Trigonal NaAgF2 from first principles

NaAgF2 was derived from NaAgCl2 (P3m1; itself made from NaCl by substitution) by replacing Cl by F.

Structure relaxed by r2SCAN in the program VASP. Also run on that structure: the hybrid HSE06@PBE (GPAW). Relaxed separately: PBE (VASP) and the machine-learned potential PET-MAD-S 1.6.

Computing times, on virtual CPUs of a shared server
Method | k-points | One run
r2SCAN (VASP) | 8×8×2 | not given
r2SCAN (GPAW) | 8×8×2 | 8.8 min on 8 CPUs
PBE (VASP) | 8×8×2 | not given
TPSS (Quantum ESPRESSO) | 8×8×2 | not given
HSE06@PBE (GPAW) | 5×5×1 | 1.9 min on 4 CPUs
PET-MAD-S 1.6 | n/a | under 1 s on 1 CPU
One run is the wall time to compute the 12-atom cell from scratch, at fixed geometry with those k-points, plus any analysis of its bands, orbitals and charges, which differs between methods.

A machine-learned potential finds that this structure, once disturbed, distorts and gains at least 13 meV per atom.

The crystal is trigonal (P3m1). Its primitive cell in POSCAR format:
NaAgF2
1.0
3.2324 0 0
-1.6162 2.7993 0
0 0 17.5378
Na F Ag
3 6 3
Direct
0 0 0.0107
0.3333 0.6667 0.161
0 0 0.4946
0.6667 0.3333 0.0859
0 0 0.2342
0.3333 0.6667 0.4214
0.6667 0.3333 0.5677
0 0 0.7529
0.3333 0.6667 0.938
0.6667 0.3333 0.3278
0.3333 0.6667 0.6613
0.6667 0.3333 0.8444

Na has 6 F at 2.26 to 2.28 Å; Ag has 6 F at 2.46 to 2.49 Å.

Property | Method and value
Band gap (eV) | r2SCAN gives 1.06, HSE06@PBE gives 2.36, PBE gives 0.70
Formation energy (eV/atom) | r2SCAN gives −2.073, PBE gives −1.839, PET-MAD-S 1.6 gives −2.064
Volume per atom (Å³) | r2SCAN gives 13.22, PBE gives 14.21, PET-MAD-S 1.6 gives 13.36
Bulk modulus (GPa) | PET-MAD-S 1.6 gives 59
Harmonic-mean electron mass (m_e) | r2SCAN gives 0.676, PBE gives 0.622

In r2SCAN the gap is indirect; the valence edge is mainly Ag d and F p.

At 0 K, PET-MAD-S 1.6 finds it unstable, with imaginary vibration in a supercell of 48 atoms (down to 58i cm⁻¹).